Relaxed structures: ZnGeO3

In ZnGeO3, one Zn atom in 8 was replaced by Na or Rh. All runs used one cell of 40 atoms, in which the atoms and the lattice relaxed.

Na substituting for Zn in ZnGeO3 (R3c), 1 in 8, spin-polarized, relaxed in r2SCAN:
{"group": "R3", "cell": {"a": 10.057, "c": 13.064}, "sites": [["Ge", "3a", 0, 0, 0.2189], ["Ge", "3a", 0, 0, 0.7243], ["Ge", "9b", 0.0018, 0.5002, 0.7232], ["Ge", "9b", 0.0019, 0.5027, 0.2243], ["Na", "3a", 0, 0, 0.9926], ["O", "9b", 0.0026, 0.3105, 0.9645], ["O", "9b", 0.0058, 0.6956, 0.4609], ["O", "9b", 0.0064, 0.1939, 0.4629], ["O", "9b", 0.0111, 0.8, 0.959], ["O", "9b", 0.0187, 0.8606, 0.6298], ["O", "9b", 0.0206, 0.1637, 0.1313], ["O", "9b", 0.1687, 0.1415, 0.2962], ["O", "9b", 0.1722, 0.0273, 0.798], ["Zn", "3a", 0, 0, 0.4992], ["Zn", "9b", 0.0009, 0.5019, 0.5032], ["Zn", "9b", 0.0023, 0.5024, 0.0006]]}

Na substituting for Zn in ZnGeO3 (R3c), 1 in 8, spin-polarized, relaxed in PBEsol:
{"group": "R3", "cell": {"a": 10.084, "c": 13.107}, "sites": [["Ge", "3a", 0, 0, 0.2196], ["Ge", "3a", 0, 0, 0.7246], ["Ge", "9b", 0.0017, 0.5003, 0.7236], ["Ge", "9b", 0.0019, 0.5029, 0.2247], ["Na", "3a", 0, 0, 0.9936], ["O", "9b", 0.0033, 0.3117, 0.9642], ["O", "9b", 0.0067, 0.6947, 0.4603], ["O", "9b", 0.0072, 0.1932, 0.4625], ["O", "9b", 0.0118, 0.8015, 0.9585], ["O", "9b", 0.017, 0.8598, 0.6292], ["O", "9b", 0.0194, 0.1634, 0.1313], ["O", "9b", 0.1694, 0.143, 0.2961], ["O", "9b", 0.173, 0.0267, 0.7973], ["Zn", "3a", 0, 0, 0.5], ["Zn", "9b", 0.0009, 0.5016, 0.5039], ["Zn", "9b", 0.0023, 0.5023, 0.0014]]}

Na substituting for Zn in ZnGeO3 (R3c), 1 in 8, spin-polarized, relaxed in r2SCAN+D3(BJ):
{"group": "R3", "cell": {"a": 10.033, "c": 13.013}, "sites": [["Ge", "3a", 0, 0, 0.2188], ["Ge", "3a", 0, 0, 0.7242], ["Ge", "9b", 0.0018, 0.5002, 0.7232], ["Ge", "9b", 0.0019, 0.5026, 0.2243], ["Na", "3a", 0, 0, 0.9923], ["O", "9b", 0.0026, 0.3105, 0.9646], ["O", "9b", 0.0057, 0.6956, 0.4612], ["O", "9b", 0.0063, 0.1939, 0.463], ["O", "9b", 0.0109, 0.8, 0.9594], ["O", "9b", 0.0188, 0.8606, 0.6299], ["O", "9b", 0.0204, 0.1636, 0.1313], ["O", "9b", 0.1687, 0.1415, 0.2964], ["O", "9b", 0.1722, 0.0273, 0.7981], ["Zn", "3a", 0, 0, 0.4987], ["Zn", "9b", 0.001, 0.502, 0.5027], ["Zn", "9b", 0.0022, 0.5024, 0.0001]]}

Rh substituting for Zn in ZnGeO3 (R3c), 1 in 8, relaxed in r2SCAN:
{"group": "R3", "cell": {"a": 10.087, "c": 13.255}, "sites": [["Ge", "3a", 0, 0, 0.2353], ["Ge", "3a", 0, 0, 0.7241], ["Ge", "9b", 0.1651, 0.3342, 0.5564], ["Ge", "9b", 0.1692, 0.8306, 0.056], ["O", "9b", 0.0046, 0.8161, 0.961], ["O", "9b", 0.005, 0.6927, 0.4631], ["O", "9b", 0.0066, 0.1924, 0.4614], ["O", "9b", 0.0106, 0.3173, 0.958], ["O", "9b", 0.0179, 0.1616, 0.1243], ["O", "9b", 0.0237, 0.8618, 0.6287], ["O", "9b", 0.1743, 0.1506, 0.2963], ["O", "9b", 0.1744, 0.0279, 0.7929], ["Rh", "3a", 0, 0, 0.0262], ["Zn", "3a", 0, 0, 0.5054], ["Zn", "9b", 0.0046, 0.5037, 0.5012], ["Zn", "9b", 0.169, 0.3392, 0.3359]]}

Rh substituting for Zn in ZnGeO3 (R3c), 1 in 8, relaxed in PBEsol:
{"group": "R3", "cell": {"a": 10.11, "c": 13.285}, "sites": [["Ge", "3a", 0, 0, 0.2353], ["Ge", "3a", 0, 0, 0.7243], ["Ge", "9b", 0.1651, 0.3345, 0.5569], ["Ge", "9b", 0.1689, 0.8303, 0.0563], ["O", "9b", 0.0051, 0.8192, 0.9614], ["O", "9b", 0.0063, 0.6922, 0.463], ["O", "9b", 0.0071, 0.1917, 0.4611], ["O", "9b", 0.0119, 0.3191, 0.9573], ["O", "9b", 0.0164, 0.1597, 0.1237], ["O", "9b", 0.0223, 0.861, 0.6285], ["O", "9b", 0.175, 0.0268, 0.7926], ["O", "9b", 0.1754, 0.1525, 0.2956], ["Rh", "3a", 0, 0, 0.0269], ["Zn", "3a", 0, 0, 0.5059], ["Zn", "9b", 0.0043, 0.5035, 0.5017], ["Zn", "9b", 0.1689, 0.3392, 0.3368]]}

Rh substituting for Zn in ZnGeO3 (R3c), 1 in 8, relaxed in r2SCAN+D3(BJ):
{"group": "R3", "cell": {"a": 10.063, "c": 13.197}, "sites": [["Ge", "3a", 0, 0, 0.2346], ["Ge", "3a", 0, 0, 0.724], ["Ge", "9b", 0.1652, 0.3341, 0.5563], ["Ge", "9b", 0.1692, 0.8307, 0.0559], ["O", "9b", 0.0048, 0.8159, 0.9612], ["O", "9b", 0.005, 0.6928, 0.4632], ["O", "9b", 0.0066, 0.1924, 0.4615], ["O", "9b", 0.0104, 0.3171, 0.9583], ["O", "9b", 0.0179, 0.1618, 0.1249], ["O", "9b", 0.0237, 0.8618, 0.629], ["O", "9b", 0.1742, 0.1505, 0.2962], ["O", "9b", 0.1743, 0.028, 0.7931], ["Rh", "3a", 0, 0, 0.0261], ["Zn", "3a", 0, 0, 0.505], ["Zn", "9b", 0.0047, 0.5038, 0.5008], ["Zn", "9b", 0.1691, 0.339, 0.3354]]}

Rh substituting for Zn in ZnGeO3 (R3c), 1 in 8, relaxed in HSE06:
{"group": "R3", "cell": {"a": 10.074, "c": 13.287}, "sites": [["Ge", "3a", 0, 0, 0.2372], ["Ge", "3a", 0, 0, 0.7235], ["Ge", "9b", 0.1655, 0.3347, 0.5562], ["Ge", "9b", 0.1687, 0.8303, 0.0561], ["O", "9b", 0.0028, 0.8163, 0.9617], ["O", "9b", 0.005, 0.6927, 0.464], ["O", "9b", 0.0069, 0.1933, 0.4611], ["O", "9b", 0.011, 0.3171, 0.9566], ["O", "9b", 0.0191, 0.1618, 0.1224], ["O", "9b", 0.0247, 0.8625, 0.6286], ["O", "9b", 0.1739, 0.0283, 0.7923], ["O", "9b", 0.1753, 0.1509, 0.2972], ["Rh", "3a", 0, 0, 0.0273], ["Zn", "3a", 0, 0, 0.5058], ["Zn", "9b", 0.0041, 0.5028, 0.5016], ["Zn", "9b", 0.1688, 0.3399, 0.3365]]}
